Relaxed structures: ZrTa3C4

One point defect at a time was put into ZrTa3C4: C vacancy (next to 3 Ta and 3 Zr); C vacancy (next to 5 Ta and 1 Zr); Ta vacancy (site 2 of 3). The perfect cell has 32 atoms. Its lattice was held, and the atoms relaxed.

A neutral C vacancy (next to 3 Ta and 3 Zr) in ZrTa3C4 (P21/m), 32-atom cell, relaxed in PBE:
31
Lattice="0 -6.3974 0 7.8412 0 -0.0008 -2.6145 3.1987 7.4019" pbc="T T T"
Zr 5.266 -3.963 0.439
Zr 5.266 -0.835 0.439
C 1.256 -4.007 0.503
C 1.256 -0.791 0.503
Ta -0.01 -5.598 1.41
Ta -0.015 -2.399 1.408
C 3.885 -2.399 1.46
C 6.532 -4.007 2.353
Ta 2.541 -3.933 2.37
Ta 2.541 -0.865 2.37
C 6.532 -0.791 2.353
C 1.317 -2.399 3.237
Ta 5.222 -2.399 3.236
C 1.307 0.8 3.232
Ta 5.284 0.8 3.318
Ta 0.022 -3.998 4.138
C 3.937 -4.003 4.141
Ta 0.022 -0.8 4.138
C 3.937 -0.795 4.141
C -1.314 0.8 5.036
Ta 2.625 0.8 5.04
C -1.314 -2.399 5.062
Ta 2.66 -2.399 5.086
C 1.341 -0.798 5.939
C 1.341 2.398 5.939
Ta 5.218 -0.803 6.007
Ta 5.218 2.403 6.007
Zr -0.041 -2.399 6.881
C 3.975 -2.399 6.905
Zr -0.008 0.8 6.943
C 3.95 0.8 6.914

A neutral C vacancy (next to 5 Ta and 1 Zr) in ZrTa3C4 (P21/m), 32-atom cell, relaxed in PBE:
31
Lattice="0 -6.3974 0 7.8412 0 -0.0008 -2.6145 3.1987 7.4019" pbc="T T T"
Zr 5.221 -3.998 0.437
C 1.243 -3.998 0.514
C 1.231 -0.8 0.518
Zr 5.239 -0.8 0.474
Ta 0.02 -5.653 1.377
Ta 0.02 -2.344 1.377
C 3.89 -5.589 1.466
C 3.89 -2.407 1.466
Ta 2.597 -3.998 2.33
C 6.54 -0.8 2.349
Ta 2.581 -0.8 2.352
C 1.283 -2.407 3.242
C 1.283 0.807 3.242
Ta 5.179 -2.333 3.278
Ta 5.179 0.734 3.278
C 3.939 -3.998 4.143
Ta -0.011 -0.8 4.147
Ta 0.042 -3.998 4.191
C 3.955 -0.8 4.152
C -1.312 -2.404 5.035
C -1.312 0.805 5.035
Ta 2.647 -2.401 5.056
Ta 2.647 0.801 5.056
C 1.335 2.399 5.91
C 1.356 -0.8 5.955
Ta 5.256 -0.8 6.026
Ta 5.234 2.399 5.965
Zr -0.019 -2.397 6.945
C 3.977 -2.403 6.902
Zr -0.019 0.797 6.945
C 3.977 0.803 6.902

A neutral Ta vacancy (site 2 of 3) in ZrTa3C4 (P21/m), 32-atom cell, relaxed in PBE:
31
Lattice="0 -6.3974 0 7.8412 0 -0.0008 -2.6145 3.1987 7.4019" pbc="T T T"
C 1.169 -3.998 0.442
Zr 5.312 -0.8 0.417
Zr 5.22 -3.998 0.466
C 1.263 -0.8 0.522
C 3.952 -5.655 1.447
C 3.952 -2.341 1.447
Ta 0.05 -5.568 1.461
Ta 0.05 -2.429 1.461
Ta 2.619 -0.8 2.322
C 6.544 -3.998 2.357
C 6.558 -0.8 2.354
Ta 5.156 -2.423 3.203
Ta 5.156 0.824 3.203
C 1.26 -2.37 3.267
C 1.26 0.771 3.267
Ta 0.032 -3.998 4.15
C 3.919 -0.8 4.145
C 3.962 -3.998 4.202
Ta -0.088 -0.8 4.221
Ta 2.601 -2.424 4.981
Ta 2.601 0.824 4.981
C -1.323 -2.407 5.063
C -1.323 0.808 5.063
C 1.325 -0.8 5.93
C 1.345 2.399 5.929
Ta 5.194 -0.8 5.973
Ta 5.296 2.399 6.036
C 3.982 -2.392 6.882
C 3.982 0.792 6.882
Zr 0.004 -2.385 7.004
Zr 0.004 0.786 7.004
